Relaxed structures: Fe2CoPt3Ni2

In Fe2CoPt3Ni2, every Co atom was replaced by Mn, Rh or Pd. Each began in the structure of Fe2CoPt3Ni2, and the atoms and the lattice relaxed within its symmetry.

Fe2PdPt3Ni2 (Cmmm), spin-polarized, relaxed in PBEsol (VASP):
{"group": "Cmmm", "cell": {"a": 7.25, "b": 7.6, "c": 3.808}, "sites": [["Fe", "4g", 0.2495, 0, 0], ["Ni", "4f", 0.25, 0.25, 0.5], ["Pd", "2d", 0, 0, 0.5], ["Pt", "2c", 0, 0.5, 0.5], ["Pt", "4i", 0, 0.2492, 0]]}
